Crystal record: CoPtCu2 (P4mm)

This crystal was derived from CoNiCu2 (P4mm; itself made from Co by substitution) by replacing Ni by Pt.

Method
PBEsol: plane-wave DFT (VASP), gave the structure
MACE-MPA-0: machine-learned potential, relaxed for itself

Computing times, on virtual CPUs of a shared server
Method | k-points | One run
PBEsol (VASP) | 15×15×5 | 3.5 min on 1 CPU
SCAN (VASP) | 15×15×5 | 11 min on 2 CPUs
MACE-MPA-0 | n/a | under 1 s on 1 CPU
One run is the wall time to compute the 4-atom cell from scratch, at fixed geometry with those k-points, plus any analysis of its bands, orbitals and charges, which differs between methods.

The plasma energy is the unscreened one, from the bands' slopes on the Fermi surface, which was sampled on a fine grid of its own, and not on the k-mesh. It is not the plasmon's energy, which is shifted by transitions between bands. Among metals that have been measured, Drude fits to optical data mostly come within 10% of such values for simple and noble metals. They are up to about 40% lower for transition metals and their compounds, and lower still for strongly correlated ones. The mean over directions is a root mean square. Spin-orbit coupling can matter with Pt: in tests on metals with 5d elements, it lowered the plasma energy by 5% typically and 17% at most. Bulk CoPtCu2 was computed with parallel spins. At its relaxed geometry under PBEsol, the lower of two antiparallel starts ends within 15 meV per magnetic atom, so the true order is left open.

Properties
Formation energy (eV/atom): PBEsol gives 0.001, MACE-MPA-0 gives −0.013
Spin moment per atom (μB): PBEsol gives 0.46
Volume per atom (Å³): PBEsol gives 12.16, MACE-MPA-0 gives 12.84
Drude plasma energy (mean over directions), in eV: PBEsol gives 5.52

It has no band gap in PBEsol.

Stability
At 0 K, MACE-MPA-0 finds no imaginary vibration in a supercell of 64 atoms.

Structure
{"space_group": "P4mm (No. 99)", "abc_angstrom": [2.662, 2.662, 6.865], "angles": [90, 90, 90], "sites": [["Co", "1a", 0, 0, 0.0107], ["Pt", "1b", 0.5, 0.5, 0.7565], ["Cu", "1a", 0, 0, 0.4848], ["Cu", "1b", 0.5, 0.5, 0.248]]}